Relaxed structures: In3AsSb2

Films of In3AsSb2 with (010) faces were cut to different thicknesses. Each has the bulk's composition, and bare surfaces. Indices refer to the conventional cell of the ordered crystal (Imm2). On the cubic axes of the simpler crystal in which As and Sb aren't told apart, (010) is of the type {110}. The in-plane lattice was held at the bulk's, and all atoms relaxed.

The (010) surface of In3AsSb2 (Imm2), 6.9 Å film, relaxed in PBE:
6
Lattice="6.4648 0 0 0 4.5979 0 0 0 17.5672" pbc="T T F"
Sb 1.583 0 6.21
In 3.053 2.299 7.004
In 0.196 0 8.784
As 5.078 2.299 8.784
In 3.053 2.299 10.563
Sb 1.583 0 11.358

The (010) surface of In3AsSb2 (Imm2), 13.8 Å film, relaxed in PBE:
12
Lattice="6.4648 0 0 0 4.5979 0 0 0 24.4517" pbc="T T F"
Sb 1.544 0 6.213
In 2.918 2.299 7.153
In 0.001 0 8.649
As 4.978 2.299 8.829
Sb 1.698 0 10.998
In 3.407 2.299 11.036
In 0.174 0 13.416
Sb 4.931 2.299 13.454
As 1.745 0 15.622
In 3.233 2.299 15.803
In 6.151 0 17.298
Sb 4.776 2.299 18.239

The (010) surface of In3AsSb2 (Imm2), 20.7 Å film, relaxed in PBE:
18
Lattice="6.4648 0 0 0 4.5979 0 0 0 31.3361" pbc="T T F"
Sb 1.507 0 6.22
In 2.89 2.299 7.143
In 6.444 0 8.667
As 4.951 2.299 8.815
Sb 1.658 0 11.029
In 3.364 2.299 11.002
Sb 4.912 2.299 13.405
In 0.136 0 13.466
As 1.684 0 15.668
In 3.155 2.299 15.668
In 0.136 0 17.87
Sb 4.912 2.299 17.931
Sb 1.658 0 20.307
In 3.364 2.299 20.334
As 4.951 2.299 22.522
In 6.444 0 22.669
In 2.89 2.299 24.193
Sb 1.507 0 25.116
